Relaxed structures: Ba2ZrTiO6

A uniaxial stress strained Ba2ZrTiO6 along [100]. Positive strain is tensile. Indices refer to the conventional cell of the ordered crystal (P4mm). On the cubic axes of the simpler crystal in which Ti and Zr aren't told apart, [100] is of the type <110>. The atoms and the rest of the lattice relaxed, so that the only stress is the imposed one.

Ba2ZrTiO6 (P4mm), relaxed in LDA:
{"group": "P4mm", "cell": {"a": 5.683, "c": 4.123}, "sites": [["Ba", "2c", 0, 0.5, 0.0061], ["O", "1a", 0, 0, 0.9699], ["O", "1b", 0.5, 0.5, 0.9921], ["O", "4d", 0.2416, 0.2416, 0.4848], ["Ti", "1a", 0, 0, 0.5325], ["Zr", "1b", 0.5, 0.5, 0.4962]]}

Ba2ZrTiO6 (P4mm), -2% uniaxial strain along [100], relaxed in LDA:
{"group": "Pmm2", "cell": {"a": 5.569, "b": 5.714, "c": 4.148}, "sites": [["Ba", "1a", 0, 0, 0.0063], ["Ba", "1d", 0.5, 0.5, 0.0087], ["O", "1b", 0, 0.5, 0.9688], ["O", "1c", 0.5, 0, 0.9921], ["O", "4i", 0.2418, 0.2588, 0.4836], ["Ti", "1b", 0, 0.5, 0.5345], ["Zr", "1c", 0.5, 0, 0.4974]]}

Ba2ZrTiO6 (P4mm), -1% uniaxial strain along [100], relaxed in LDA:
{"group": "Pmm2", "cell": {"a": 5.626, "b": 5.698, "c": 4.135}, "sites": [["Ba", "1a", 0, 0, 0.0062], ["Ba", "1d", 0.5, 0.5, 0.0073], ["O", "1b", 0, 0.5, 0.9694], ["O", "1c", 0.5, 0, 0.9921], ["O", "4i", 0.2417, 0.2586, 0.4842], ["Ti", "1b", 0, 0.5, 0.5335], ["Zr", "1c", 0.5, 0, 0.4968]]}

Ba2ZrTiO6 (P4mm), +1% uniaxial strain along [100], relaxed in LDA:
{"group": "Pmm2", "cell": {"a": 5.668, "b": 5.74, "c": 4.112}, "sites": [["Ba", "1b", 0, 0.5, 0.995], ["Ba", "1c", 0.5, 0, 0.9939], ["O", "1a", 0, 0, 0.0297], ["O", "1d", 0.5, 0.5, 0.0078], ["O", "4i", 0.2418, 0.2415, 0.5147], ["Ti", "1a", 0, 0, 0.4683], ["Zr", "1d", 0.5, 0.5, 0.5042]]}

Ba2ZrTiO6 (P4mm), +2% uniaxial strain along [100], relaxed in LDA:
{"group": "Pmm2", "cell": {"a": 5.654, "b": 5.797, "c": 4.101}, "sites": [["Ba", "1b", 0, 0.5, 0.996], ["Ba", "1c", 0.5, 0, 0.9938], ["O", "1a", 0, 0, 0.0293], ["O", "1d", 0.5, 0.5, 0.0079], ["O", "4i", 0.2421, 0.2415, 0.5142], ["Ti", "1a", 0, 0, 0.4692], ["Zr", "1d", 0.5, 0.5, 0.5046]]}

Ba2ZrTiO6 (P4mm), +2% uniaxial strain along [100], other dimensions held, relaxed in LDA:
{"group": "Pmm2", "cell": {"a": 5.683, "b": 5.797, "c": 4.124}, "sites": [["Ba", "1b", 0, 0.5, 0.9949], ["Ba", "1c", 0.5, 0, 0.9932], ["O", "1a", 0, 0, 0.0317], ["O", "1d", 0.5, 0.5, 0.0079], ["O", "4i", 0.242, 0.2416, 0.5144], ["Ti", "1a", 0, 0, 0.4679], ["Zr", "1d", 0.5, 0.5, 0.5044]]}
